Relaxed structures: Al3P2As

In Al3P2As, every As atom was replaced by N or Sb. Each began in the structure of Al3P2As, and the atoms and the lattice relaxed within its symmetry.

Al3P2As (I-4m2), relaxed in WC (GPAW):
{"group": "I-4m2", "cell": {"a": 3.921, "c": 16.603}, "sites": [["Al", "2b", 0, 0, 0.5], ["Al", "4e", 0, 0, 0.1627], ["As", "2c", 0, 0.5, 0.25], ["P", "4f", 0, 0.5, 0.5813]]}

Al3P2As (I-4m2), relaxed in LDA (CP2K):
{"group": "I-4m2", "cell": {"a": 3.888, "c": 16.469}, "sites": [["Al", "2b", 0, 0, 0.5], ["Al", "4e", 0, 0, 0.1629], ["As", "2c", 0, 0.5, 0.25], ["P", "4f", 0, 0.5, 0.5814]]}

Al3P2N (I-4m2), relaxed in PBEsol (VASP):
{"group": "I-4m2", "cell": {"a": 3.64, "c": 14.881}, "sites": [["Al", "2b", 0, 0, 0.5], ["Al", "4e", 0, 0, 0.1928], ["N", "2c", 0, 0.5, 0.25], ["P", "4f", 0, 0.5, 0.5963]]}

Al3P2N (I-4m2), relaxed in WC (GPAW):
{"group": "I-4m2", "cell": {"a": 3.642, "c": 14.919}, "sites": [["Al", "2b", 0, 0, 0.5], ["Al", "4e", 0, 0, 0.1924], ["N", "2c", 0, 0.5, 0.25], ["P", "4f", 0, 0.5, 0.5961]]}

Al3P2N (I-4m2), relaxed in LDA (CP2K):
{"group": "I-4m2", "cell": {"a": 3.605, "c": 14.835}, "sites": [["Al", "2b", 0, 0, 0.5], ["Al", "4e", 0, 0, 0.1918], ["N", "2c", 0, 0.5, 0.25], ["P", "4f", 0, 0.5, 0.5957]]}

Al3P2Sb (I-4m2), relaxed in PBEsol (VASP):
{"group": "I-4m2", "cell": {"a": 4.034, "c": 17.052}, "sites": [["Al", "2b", 0, 0, 0.5], ["Al", "4e", 0, 0, 0.1533], ["P", "4f", 0, 0.5, 0.5764], ["Sb", "2c", 0, 0.5, 0.25]]}

Al3P2Sb (I-4m2), relaxed in WC (GPAW):
{"group": "I-4m2", "cell": {"a": 4.031, "c": 17.042}, "sites": [["Al", "2b", 0, 0, 0.5], ["Al", "4e", 0, 0, 0.1537], ["P", "4f", 0, 0.5, 0.5766], ["Sb", "2c", 0, 0.5, 0.25]]}

Al3P2Sb (I-4m2), held on the lattice of Al3P2As, relaxed in PBEsol (VASP):
{"group": "I-4m2", "cell": {"a": 3.92, "c": 16.597}, "sites": [["Al", "2b", 0, 0, 0.5], ["Al", "4e", 0, 0, 0.1527], ["P", "4f", 0, 0.5, 0.5763], ["Sb", "2c", 0, 0.5, 0.25]]}

Al3P2Sb (I-4m2), held on the lattice of Al3P2As, relaxed in WC (GPAW):
{"group": "I-4m2", "cell": {"a": 3.922, "c": 16.603}, "sites": [["Al", "2b", 0, 0, 0.5], ["Al", "4e", 0, 0, 0.1532], ["P", "4f", 0, 0.5, 0.5765], ["Sb", "2c", 0, 0.5, 0.25]]}

Al3P2Sb (I-4m2), held on the lattice of Al3P2As, relaxed in LDA (CP2K):
{"group": "I-4m2", "cell": {"a": 3.888, "c": 16.469}, "sites": [["Al", "2b", 0, 0, 0.5], ["Al", "4e", 0, 0, 0.1535], ["P", "4f", 0, 0.5, 0.5767], ["Sb", "2c", 0, 0.5, 0.25]]}
